Relaxed structures: SbS2

In a sheet of SbS2, one S atom in 20 (next to 1 Sb) was replaced by Se, Te or Bi. All runs used one cell of 30 atoms, in which the atoms and the in-plane lattice relaxed.

A sheet of SbS2, relaxed in HSE06 (our DFT code) (doubtful: the cell's symmetry or starting geometry may have kept it from a lower structure):
30
Lattice="9.3355 -7.5267 0 3.8922 11.3426 0 0 0 15.5849" pbc="T T F"
Sb 6.837 -4.16 6.62
S 4.428 -2.811 6.582
Sb 5.748 -0.386 6.62
S 3.339 0.963 6.582
S 10.497 0.984 6.582
Sb 4.66 3.388 6.62
Sb 11.818 3.409 6.62
S 2.25 4.737 6.582
S 9.409 4.758 6.582
Sb 3.571 7.162 6.62
S 9.224 -5.515 6.854
S 8.135 -1.741 6.854
S 7.046 2.033 6.854
S 5.957 5.807 6.854
S 4.869 9.58 6.854
S 10.01 -5.288 8.731
S 8.922 -1.514 8.731
S 7.833 2.26 8.731
S 6.744 6.033 8.731
S 5.656 9.807 8.731
S 6.559 -4.24 9.003
Sb 4.15 -2.891 8.965
S 5.471 -0.466 9.003
Sb 3.061 0.883 8.965
Sb 10.219 0.904 8.965
S 4.382 3.308 9.003
S 11.54 3.329 9.003
Sb 1.973 4.657 8.965
Sb 9.131 4.678 8.965
S 3.293 7.082 9.003

A sheet of SbS2, relaxed in PBEsol (our DFT code):
30
Lattice="9.1991 -7.4334 0 3.8264 11.1909 0 0 0 15.5849" pbc="T T F"
Sb 6.724 -4.112 6.589
S 4.308 -2.792 6.588
Sb 5.65 -0.388 6.589
S 3.233 0.933 6.588
S 10.283 0.949 6.588
Sb 4.575 3.337 6.589
Sb 11.625 3.354 6.589
S 2.159 4.658 6.588
S 9.209 4.674 6.588
Sb 3.501 7.062 6.589
S 9.121 -5.439 6.834
S 8.046 -1.714 6.834
S 6.971 2.011 6.834
S 5.897 5.736 6.834
S 4.822 9.461 6.834
S 9.829 -5.234 8.751
S 8.755 -1.509 8.751
S 7.68 2.216 8.751
S 6.606 5.94 8.751
S 5.531 9.665 8.751
S 6.517 -4.172 8.997
Sb 4.101 -2.852 8.996
S 5.443 -0.447 8.997
Sb 3.027 0.873 8.996
Sb 10.077 0.889 8.996
S 4.368 3.278 8.997
S 11.418 3.294 8.997
Sb 1.952 4.598 8.996
Sb 9.002 4.614 8.996
S 3.294 7.002 8.997

A sheet of SbS2, relaxed in r2SCAN (our DFT code):
30
Lattice="9.3571 -7.517 0 3.9156 11.3459 0 0 0 15.5849" pbc="T T F"
Sb 6.85 -4.154 6.605
S 4.426 -2.81 6.582
Sb 5.762 -0.381 6.605
S 3.338 0.963 6.582
S 10.519 0.991 6.582
Sb 4.674 3.391 6.605
Sb 11.854 3.42 6.605
S 2.25 4.736 6.582
S 9.43 4.764 6.582
Sb 3.585 7.164 6.605
S 9.254 -5.504 6.848
S 8.165 -1.731 6.848
S 7.077 2.042 6.848
S 5.989 5.814 6.848
S 4.9 9.587 6.848
S 10.029 -5.28 8.737
S 8.941 -1.507 8.737
S 7.853 2.265 8.737
S 6.765 6.038 8.737
S 5.676 9.811 8.737
S 6.588 -4.229 9.003
Sb 4.164 -2.885 8.98
S 5.5 -0.457 9.003
Sb 3.076 0.887 8.98
Sb 10.256 0.915 8.98
S 4.411 3.316 9.003
S 11.592 3.344 9.003
Sb 1.987 4.66 8.98
Sb 9.168 4.688 8.98
S 3.323 7.088 9.003

A sheet of SbS2, relaxed in r2SCAN+D4 (our DFT code):
30
Lattice="9.2911 -7.4857 0 3.8765 11.2842 0 0 0 15.5849" pbc="T T F"
Sb 6.799 -4.138 6.592
S 4.38 -2.803 6.591
Sb 5.716 -0.384 6.592
S 3.297 0.951 6.591
S 10.422 0.973 6.591
Sb 4.633 3.37 6.592
Sb 11.758 3.392 6.592
S 2.214 4.705 6.591
S 9.339 4.727 6.591
Sb 3.55 7.124 6.592
S 9.197 -5.48 6.843
S 8.115 -1.726 6.843
S 7.032 2.028 6.843
S 5.949 5.782 6.843
S 4.866 9.536 6.843
S 9.946 -5.264 8.742
S 8.863 -1.51 8.742
S 7.78 2.244 8.742
S 6.697 5.998 8.742
S 5.614 9.752 8.742
S 6.555 -4.209 8.994
Sb 4.136 -2.873 8.992
S 5.472 -0.455 8.994
Sb 3.054 0.881 8.992
Sb 10.179 0.903 8.992
S 4.389 3.299 8.994
S 11.514 3.322 8.994
Sb 1.971 4.635 8.992
Sb 9.096 4.657 8.992
S 3.306 7.053 8.994

A sheet of SbS2, relaxed in HSE03 (VASP) (doubtful: the cell's symmetry or starting geometry may have kept it from a lower structure):
30
Lattice="9.3248 -7.522 0 3.8856 11.3329 0 0 0 15.5849" pbc="T T F"
Sb 6.831 -4.157 6.619
S 4.418 -2.81 6.579
Sb 5.743 -0.386 6.619
S 3.33 0.961 6.579
S 10.48 0.981 6.579
Sb 4.655 3.385 6.619
Sb 11.805 3.405 6.619
S 2.243 4.732 6.579
S 9.392 4.752 6.579
Sb 3.568 7.156 6.619
S 9.22 -5.51 6.856
S 8.133 -1.739 6.856
S 7.045 2.032 6.856
S 5.957 5.803 6.856
S 4.869 9.574 6.856
S 9.991 -5.288 8.729
S 8.903 -1.517 8.729
S 7.815 2.254 8.729
S 6.727 6.025 8.729
S 5.639 9.796 8.729
S 6.556 -4.236 9.005
Sb 4.143 -2.89 8.966
S 5.468 -0.465 9.005
Sb 3.055 0.881 8.966
Sb 10.204 0.901 8.966
S 4.38 3.306 9.005
S 11.529 3.326 9.005
Sb 1.967 4.652 8.966
Sb 9.116 4.672 8.966
S 3.292 7.077 9.005

Se substituting for S (next to 1 Sb) in a sheet of SbS2, 1 in 20, relaxed in HSE06 (our DFT code) (doubtful: the cells may differ in a second way, such as a distortion that only some of them made, so their differences needn't come from the stated change):
30
Lattice="9.494 -7.632 0 3.9702 11.5161 0 0 0 15.5849" pbc="T T F"
Se 3.285 0.948 6.449
S 10.582 1.051 6.547
S 9.516 4.746 6.547
S 4.564 -2.762 6.593
Sb 5.788 -0.438 6.626
Sb 11.675 3.368 6.59
Sb 4.665 3.453 6.626
S 2.392 4.768 6.593
Sb 7.233 -4.112 6.683
Sb 3.931 7.332 6.683
S 8.334 -1.774 6.78
S 6.108 5.94 6.78
S 9.349 -5.537 6.905
S 4.964 9.665 6.905
S 7.113 2.052 6.964
S 9.117 -1.462 8.649
S 6.938 6.093 8.649
S 10.151 -5.412 8.795
S 7.936 2.289 8.82
S 5.709 9.987 8.795
Sb 2.749 0.793 8.926
Sb 10.251 0.919 8.914
Sb 9.166 4.683 8.914
S 6.732 -4.234 9.027
Sb 4.532 -2.856 8.988
S 5.626 -0.541 9.016
S 11.613 3.35 8.98
S 4.473 3.454 9.016
Sb 2.315 4.831 8.988
S 3.443 7.169 9.027

Se substituting for S (next to 1 Sb) in a sheet of SbS2, 1 in 20, relaxed in PBEsol (our DFT code):
30
Lattice="9.2219 -7.4456 0 3.8392 11.2135 0 0 0 15.5849" pbc="T T F"
Se 3.158 0.911 6.436
Sb 6.747 -4.119 6.605
S 4.333 -2.792 6.592
Sb 5.699 -0.404 6.565
S 10.313 0.952 6.594
Sb 4.608 3.378 6.565
Sb 11.644 3.359 6.608
S 2.18 4.671 6.592
S 9.236 4.687 6.594
Sb 3.517 7.08 6.605
S 6.994 2.018 6.816
S 9.129 -5.45 6.86
S 8.091 -1.741 6.852
S 5.92 5.783 6.852
S 4.824 9.476 6.86
S 7.696 2.22 8.736
S 9.848 -5.237 8.772
S 8.799 -1.524 8.767
S 6.635 5.977 8.767
S 5.546 9.678 8.772
S 6.527 -4.183 9.012
Sb 4.128 -2.84 9.001
S 5.454 -0.43 8.972
Sb 3.017 0.87 8.981
Sb 10.094 0.89 9
S 4.387 3.269 8.972
S 11.435 3.299 9.013
Sb 1.981 4.602 9.001
Sb 9.017 4.623 9
S 3.296 7.017 9.012

Se substituting for S (next to 1 Sb) in a sheet of SbS2, 1 in 20, relaxed in r2SCAN (our DFT code):
30
Lattice="9.3814 -7.5316 0 3.9283 11.3712 0 0 0 15.5849" pbc="T T F"
Se 3.264 0.941 6.425
Sb 6.894 -4.156 6.625
S 4.456 -2.807 6.586
Sb 5.805 -0.401 6.58
S 10.545 0.998 6.588
Sb 4.7 3.432 6.58
Sb 11.85 3.418 6.62
S 2.276 4.75 6.586
S 9.456 4.772 6.588
Sb 3.621 7.189 6.625
S 7.099 2.048 6.837
S 9.26 -5.516 6.877
S 8.217 -1.764 6.86
S 6.015 5.869 6.86
S 4.899 9.601 6.877
S 8.989 -1.522 8.747
S 7.866 2.269 8.73
S 6.797 6.076 8.747
S 10.05 -5.29 8.76
S 5.688 9.83 8.76
S 6.601 -4.237 9.02
Sb 4.209 -2.871 8.987
S 5.513 -0.444 8.977
Sb 3.043 0.878 8.963
Sb 10.267 0.916 8.983
S 4.429 3.312 8.977
S 11.603 3.347 9.018
Sb 2.033 4.672 8.987
Sb 9.177 4.694 8.983
S 3.33 7.102 9.02

Se substituting for S (next to 1 Sb) in a sheet of SbS2, 1 in 20, relaxed in r2SCAN+D4 (our DFT code):
30
Lattice="9.3164 -7.4993 0 3.8906 11.3092 0 0 0 15.5849" pbc="T T F"
Se 3.227 0.931 6.432
Sb 6.832 -4.141 6.61
S 4.41 -2.802 6.595
Sb 5.766 -0.404 6.568
S 10.451 0.974 6.597
Sb 4.665 3.413 6.568
Sb 11.767 3.394 6.611
S 2.24 4.72 6.595
S 9.364 4.742 6.597
Sb 3.577 7.144 6.61
S 7.055 2.035 6.831
S 9.204 -5.492 6.871
S 8.167 -1.755 6.856
S 5.977 5.835 6.856
S 4.865 9.551 6.871
S 7.795 2.249 8.735
S 9.968 -5.275 8.765
S 8.911 -1.523 8.754
S 6.731 6.036 8.754
S 5.627 9.774 8.765
S 6.568 -4.214 9.011
Sb 4.189 -2.856 9.001
S 5.488 -0.446 8.968
Sb 3.014 0.869 8.971
Sb 10.189 0.901 8.995
S 4.407 3.3 8.968
S 11.528 3.326 9.01
Sb 2.024 4.648 9.001
Sb 9.103 4.665 8.995
S 3.314 7.064 9.011

Se substituting for S (next to 1 Sb) in a sheet of SbS2, 1 in 20, relaxed in HSE03 (VASP) (doubtful: the cells may differ in a second way, such as a distortion that only some of them made, so their differences needn't come from the stated change):
30
Lattice="9.439 -7.6057 0 3.9377 11.4645 0 0 0 15.5849" pbc="T T F"
Se 3.261 0.941 6.435
S 4.527 -2.774 6.59
Sb 5.774 -0.436 6.616
S 10.537 1.033 6.557
Sb 4.654 3.444 6.616
Sb 11.669 3.366 6.599
S 9.468 4.738 6.557
S 2.354 4.759 6.59
Sb 7.137 -4.119 6.672
Sb 3.846 7.288 6.672
S 8.288 -1.779 6.8
S 6.066 5.92 6.8
S 9.299 -5.53 6.904
S 7.088 2.045 6.938
S 4.925 9.634 6.904
S 9.051 -1.482 8.665
S 6.871 6.076 8.665
S 10.092 -5.39 8.782
S 7.881 2.274 8.797
S 5.671 9.937 8.782
Sb 2.787 0.804 8.926
Sb 10.214 0.908 8.929
Sb 9.128 4.671 8.929
S 6.678 -4.232 9.03
Sb 4.448 -2.855 8.989
S 5.579 -0.527 9.007
S 11.569 3.337 8.992
S 4.441 3.418 9.007
Sb 2.244 4.786 8.989
S 3.398 7.139 9.03

Te substituting for S (next to 1 Sb) in a sheet of SbS2, 1 in 20, relaxed in HSE06 (our DFT code) (doubtful: the cells may differ in a second way, such as a distortion that only some of them made, so their differences needn't come from the stated change):
30
Lattice="9.5602 -7.6853 0 3.9978 11.5965 0 0 0 15.5849" pbc="T T F"
Te 3.209 0.926 6.229
S 10.642 1.058 6.549
S 9.57 4.772 6.549
S 4.639 -2.782 6.591
Sb 5.88 -0.471 6.598
Sb 11.717 3.38 6.614
Sb 4.726 3.53 6.598
S 2.444 4.825 6.591
Sb 7.308 -4.14 6.712
Sb 3.98 7.396 6.712
S 8.445 -1.837 6.788
S 6.169 6.052 6.788
S 7.157 2.065 6.942
S 9.384 -5.604 6.959
S 4.958 9.741 6.959
S 9.214 -1.483 8.655
S 7.008 6.163 8.655
S 10.201 -5.464 8.843
S 7.973 2.3 8.801
S 5.723 10.058 8.843
Sb 2.7 0.779 8.925
Sb 10.284 0.921 8.908
Sb 9.194 4.698 8.908
Sb 4.623 -2.859 8.99
S 5.687 -0.54 8.988
S 11.644 3.359 9
S 4.525 3.486 8.988
Sb 2.39 4.882 8.99
S 6.78 -4.26 9.051
S 3.469 7.217 9.051

Te substituting for S (next to 1 Sb) in a sheet of SbS2, 1 in 20, relaxed in PBEsol (our DFT code):
30
Lattice="9.2641 -7.4666 0 3.8637 11.2537 0 0 0 15.5849" pbc="T T F"
Te 3.065 0.884 6.198
Sb 5.78 -0.424 6.528
Sb 4.666 3.437 6.528
Sb 6.786 -4.124 6.633
S 4.379 -2.791 6.595
S 10.367 0.957 6.603
Sb 11.675 3.368 6.638
S 2.22 4.695 6.595
S 9.284 4.712 6.603
Sb 3.546 7.105 6.633
S 7.037 2.03 6.786
S 9.145 -5.475 6.903
S 8.165 -1.787 6.883
S 5.958 5.862 6.883
S 4.823 9.505 6.903
S 7.727 2.229 8.712
S 9.894 -5.247 8.803
S 8.88 -1.553 8.793
S 6.689 6.044 8.793
S 5.579 9.711 8.803
S 5.474 -0.401 8.93
S 4.419 3.255 8.93
S 6.542 -4.203 9.038
Sb 4.172 -2.821 9.007
Sb 3.009 0.868 8.958
Sb 10.128 0.891 9.004
S 11.465 3.307 9.039
Sb 2.028 4.61 9.007
Sb 9.046 4.641 9.004
S 3.298 7.042 9.038

Te substituting for S (next to 1 Sb) in a sheet of SbS2, 1 in 20, relaxed in r2SCAN (our DFT code):
30
Lattice="9.4688 -7.5967 0 3.9676 11.4729 0 0 0 15.5849" pbc="T T F"
Te 3.179 0.917 6.178
S 4.559 -2.804 6.593
Sb 5.888 -0.443 6.562
S 10.609 1.018 6.585
Sb 11.797 3.403 6.634
Sb 4.747 3.511 6.562
S 2.365 4.802 6.593
S 9.521 4.789 6.585
Sb 7.069 -4.149 6.667
Sb 3.773 7.276 6.667
S 8.362 -1.833 6.837
S 6.101 6.005 6.837
S 9.297 -5.575 6.939
S 7.148 2.062 6.866
S 4.899 9.67 6.939
S 9.121 -1.534 8.721
S 6.903 6.156 8.721
S 10.124 -5.374 8.813
S 7.908 2.281 8.76
S 5.706 9.941 8.813
Sb 2.842 0.82 8.916
Sb 4.433 -2.839 9.005
S 5.605 -0.48 8.955
Sb 10.277 0.909 8.965
S 4.489 3.392 8.955
S 11.625 3.354 9.032
Sb 9.182 4.705 8.965
Sb 2.24 4.764 9.005
S 6.678 -4.248 9.051
S 3.389 7.153 9.051

Te substituting for S (next to 1 Sb) in a sheet of SbS2, 1 in 20, relaxed in r2SCAN+D4 (our DFT code):
30
Lattice="9.3686 -7.5336 0 3.9165 11.3661 0 0 0 15.5849" pbc="T T F"
Te 3.138 0.905 6.177
Sb 5.847 -0.434 6.536
Sb 4.717 3.481 6.536
Sb 6.914 -4.143 6.642
S 4.474 -2.803 6.599
S 10.502 0.981 6.606
Sb 11.758 3.392 6.637
S 2.293 4.755 6.599
S 9.411 4.763 6.606
Sb 3.645 7.189 6.642
S 7.098 2.048 6.82
S 9.217 -5.531 6.924
S 8.266 -1.816 6.869
S 6.028 5.94 6.869
S 4.855 9.591 6.924
S 7.822 2.256 8.73
S 10.018 -5.313 8.803
S 9.005 -1.551 8.764
S 6.795 6.109 8.764
S 5.648 9.832 8.803
S 5.531 -0.44 8.93
Sb 2.93 0.845 8.934
S 4.447 3.318 8.93
S 6.599 -4.228 9.04
Sb 4.298 -2.83 9.012
Sb 10.205 0.896 8.995
S 11.546 3.331 9.034
Sb 2.13 4.684 9.012
Sb 9.115 4.677 8.995
S 3.333 7.093 9.04

Te substituting for S (next to 1 Sb) in a sheet of SbS2, 1 in 20, relaxed in HSE03 (VASP) (doubtful: the cells may differ in a second way, such as a distortion that only some of them made, so their differences needn't come from the stated change):
30
Lattice="9.5061 -7.6526 0 3.9695 11.54 0 0 0 15.5849" pbc="T T F"
Te 3.181 0.918 6.208
S 4.603 -2.787 6.59
Sb 5.866 -0.466 6.59
S 10.597 1.042 6.559
Sb 11.705 3.377 6.623
Sb 4.716 3.519 6.59
S 2.412 4.811 6.59
S 9.524 4.763 6.559
Sb 7.218 -4.14 6.702
Sb 3.904 7.348 6.702
S 8.398 -1.835 6.809
S 6.13 6.026 6.809
S 7.134 2.058 6.922
S 9.338 -5.587 6.955
S 4.927 9.702 6.955
S 9.152 -1.5 8.671
S 6.947 6.144 8.671
S 10.143 -5.436 8.827
S 7.922 2.285 8.782
S 5.69 10.003 8.827
Sb 2.734 0.789 8.919
Sb 10.249 0.911 8.924
Sb 9.159 4.688 8.924
Sb 4.545 -2.849 8.992
S 5.641 -0.527 8.98
S 11.602 3.347 9.013
S 4.493 3.45 8.98
Sb 2.329 4.833 8.992
S 6.731 -4.255 9.054
S 3.431 7.186 9.054

Bi substituting for S (next to 1 Sb) in a sheet of SbS2, 1 in 20, spin-polarized, relaxed in HSE06 (our DFT code) (doubtful: the cells may differ in a second way, such as a distortion that only some of them made, so their differences needn't come from the stated change):
30
Lattice="9.6092 -7.9517 0 3.8975 11.8481 0 0 0 15.5849" pbc="T T F"
Bi 3.029 0.874 6.212
S 10.664 1.097 6.46
Sb 11.719 3.381 6.541
S 9.609 4.752 6.46
S 4.674 -2.809 6.622
Sb 5.691 -0.391 6.627
Sb 4.608 3.362 6.627
S 2.459 4.867 6.622
Sb 7.341 -4.365 6.732
Sb 3.888 7.604 6.732
S 7.152 2.063 6.806
S 8.463 -2.124 6.9
S 6.031 6.305 6.9
S 9.497 -5.733 6.965
S 4.984 9.911 6.965
S 7.922 2.285 8.633
S 9.362 -1.807 8.71
S 6.961 6.516 8.71
S 10.236 -5.424 8.854
Sb 4.15 -2.992 8.945
Sb 10.53 0.891 8.857
Sb 1.919 4.743 8.945
Sb 9.387 4.854 8.857
S 5.775 10.042 8.854
S 6.758 -4.751 9.034
S 5.488 -0.317 9.038
S 4.476 3.191 9.038
S 11.649 3.361 8.969
S 3.189 7.621 9.034
Sb 3.27 0.943 9.127

Bi substituting for S (next to 1 Sb) in a sheet of SbS2, 1 in 20, spin-polarized, relaxed in PBEsol (our DFT code):
30
Lattice="9.2187 -7.5235 0 3.795 11.2776 0 0 0 15.5849" pbc="T T F"
Bi 2.854 0.823 6.101
Sb 5.641 -0.372 6.527
Sb 4.576 3.32 6.527
Sb 6.79 -4.108 6.629
S 4.366 -2.777 6.608
S 10.28 0.951 6.586
Sb 11.541 3.329 6.628
S 2.217 4.676 6.608
S 9.207 4.671 6.586
Sb 3.559 7.093 6.629
S 6.987 2.016 6.779
S 9.146 -5.514 6.935
S 8.149 -1.833 6.853
S 5.921 5.892 6.853
S 4.804 9.538 6.935
S 7.647 2.206 8.709
S 8.83 -1.612 8.77
S 6.615 6.068 8.77
S 9.807 -5.261 8.866
S 5.414 -0.374 8.943
S 4.382 3.2 8.943
S 5.498 9.677 8.866
S 6.529 -4.248 9.026
Sb 4.16 -2.824 9.025
Sb 2.946 0.85 9.015
Sb 10.056 0.858 8.985
S 11.377 3.282 9.035
Sb 2.016 4.606 9.025
Sb 8.968 4.63 8.985
S 3.263 7.072 9.026

Bi substituting for S (next to 1 Sb) in a sheet of SbS2, 1 in 20, spin-polarized, relaxed in r2SCAN (our DFT code):
30
Lattice="9.4256 -7.6372 0 3.9095 11.4841 0 0 0 15.5849" pbc="T T F"
Bi 3.007 0.867 6.079
S 4.525 -2.765 6.599
Sb 5.765 -0.353 6.564
S 10.527 1.028 6.569
Sb 4.691 3.369 6.564
Sb 11.702 3.376 6.612
S 2.357 4.75 6.599
S 9.457 4.737 6.569
Sb 7.054 -4.146 6.671
Sb 3.762 7.266 6.671
S 7.122 2.055 6.826
S 8.354 -1.897 6.852
S 6.06 6.055 6.852
S 9.302 -5.582 6.952
S 4.899 9.679 6.952
S 9.1 -1.632 8.737
S 7.849 2.264 8.726
S 6.832 6.228 8.737
S 10.063 -5.327 8.846
S 5.68 9.868 8.846
S 6.629 -4.338 9.035
Sb 4.247 -2.851 8.994
S 5.487 -0.372 8.968
Sb 2.987 0.862 9.009
Sb 10.29 0.894 8.961
S 4.445 3.237 8.968
S 11.576 3.339 9.025
Sb 2.076 4.675 8.994
Sb 9.185 4.724 8.961
S 3.3 7.202 9.035

Bi substituting for S (next to 1 Sb) in a sheet of SbS2, 1 in 20, spin-polarized, relaxed in r2SCAN+D4 (our DFT code):
30
Lattice="9.352 -7.5755 0 3.8802 11.3926 0 0 0 15.5849" pbc="T T F"
Bi 2.981 0.86 6.073
Sb 6.97 -4.112 6.645
S 4.477 -2.759 6.606
Sb 5.744 -0.359 6.554
S 10.438 0.994 6.587
Sb 4.67 3.363 6.554
Sb 11.632 3.356 6.615
S 2.319 4.72 6.606
S 9.363 4.719 6.587
Sb 3.709 7.193 6.645
S 8.303 -1.87 6.836
S 7.081 2.043 6.829
S 6.031 6.006 6.836
S 9.225 -5.553 6.951
S 4.85 9.614 6.951
S 9.006 -1.609 8.737
S 7.779 2.244 8.742
S 6.765 6.159 8.737
S 9.971 -5.322 8.855
S 5.605 9.815 8.855
S 6.592 -4.266 9.026
Sb 4.278 -2.818 9.016
S 5.492 -0.403 8.957
Sb 2.888 0.833 8.998
Sb 10.186 0.876 8.976
S 4.434 3.267 8.957
S 11.494 3.316 9.023
Sb 2.12 4.663 9.016
Sb 9.088 4.684 8.976
S 3.307 7.121 9.026

Bi substituting for S (next to 1 Sb) in a sheet of SbS2, 1 in 20, spin-polarized, relaxed in HSE03 (VASP) (doubtful: the cells may differ in a second way, such as a distortion that only some of them made, so their differences needn't come from the stated change):
30
Lattice="9.5061 -7.8421 0 3.8685 11.7003 0 0 0 15.5849" pbc="T T F"
Bi 2.984 0.861 6.164
S 10.566 1.07 6.497
S 9.512 4.723 6.497
S 4.602 -2.801 6.615
Sb 5.688 -0.377 6.609
Sb 4.613 3.349 6.609
Sb 11.667 3.366 6.573
S 2.403 4.822 6.615
Sb 7.202 -4.287 6.71
Sb 3.812 7.464 6.71
S 7.101 2.048 6.815
S 8.384 -2.042 6.889
S 6.008 6.194 6.889
S 9.408 -5.668 6.961
S 4.943 9.808 6.961
S 9.214 -1.75 8.719
S 7.857 2.267 8.656
S 6.866 6.389 8.719
S 10.124 -5.369 8.845
S 5.709 9.937 8.845
Sb 10.399 0.882 8.893
Sb 9.271 4.793 8.893
S 6.688 -4.62 9.032
Sb 4.143 -2.956 8.959
S 5.442 -0.328 9.015
S 4.431 3.176 9.015
S 11.576 3.34 8.993
Sb 1.932 4.709 8.959
S 3.2 7.472 9.032
Sb 3.169 0.914 9.088
